Tetragonal SrMgAgSi2 from first principles

SrMgAgSi2 was built from SrMgAuSi2 (I-4m2) by replacing Au by Ag.

How was it computed?
r2SCAN: meta-GGA DFT, gave the structure
HSE06: hybrid DFT, relaxed for itself

Computing times, on virtual CPUs of a shared AMD EPYC server
Method | k-points | One run
r2SCAN | 10×10×10 | 59 s on 1 CPU
r2SCAN+D3(BJ)-ATM | 10×10×10 | 1.7 min on 1 CPU
HSE06 | 8×8×8 | 44 s on 6 CPUs
HISS+SOC | 8×8×8 | 2.7 min on 16 CPUs
One run is the wall time to compute the 5-atom cell from scratch, at fixed geometry with those k-points, plus any analysis of its bands, orbitals and charges, which differs between methods.

The plasma energy is the unscreened one, from the bands' slopes on the Fermi surface, which was sampled on a fine grid of its own, and not on the k-mesh. It is not the plasmon's energy, which is shifted by transitions between bands. Among metals that have been measured, Drude fits to optical data mostly come within 10% of such values for simple and noble metals. They are up to about 40% lower for transition metals and their compounds, and lower still for strongly correlated ones. The mean over directions is a root mean square. The resistivity is only the part that phonons cause in a perfect, ordered crystal, by the Boltzmann equation with harmonic phonons and no thermal expansion. In tests, half of 74 compounds measured 1.1 to 2 times r2SCAN's value, or 1.2 to 2.1 times PBEsol's, in part from their defects. A quarter measured more, carbides often several times as much, and a few about a third less than was computed. The mean over directions is the inverse of the mean conductivity, and is near a polycrystal's value. HSE06 tends to make a metal's bands too wide and its moments too large, so a GGA is often nearer to measurement.

What does the calculation predict?
Property | Method and value
Formation energy (eV/atom) | r2SCAN gives −0.382, HSE06 gives −0.346
Volume per atom (Å³) | r2SCAN gives 21.05, HSE06 gives 21.16
Resistivity from phonons at 300 K (mean over directions), in μΩ cm | r2SCAN gives 10.6
Drude plasma energy (mean over directions), in eV | r2SCAN gives 4.30

It has no band gap in r2SCAN. It has none in HSE06 or HISS+SOC either.

What is known of its stability?
At 0 K, r2SCAN finds no imaginary vibration in a supercell of 135 atoms.

Where are the atoms?
The crystal is tetragonal (I-4m2). Its primitive cell in fractional coordinates:
a, b, c = 4.376, 4.376, 6.307 Å; α, β, γ = 110.3°, 69.7°, 90°
Mg 0.25 0.25 0.5
Si 0.3927 0.6073 0.2146
Si 0.6073 0.3927 0.7854
Sr 0 0 0
Ag 0.75 0.75 0.5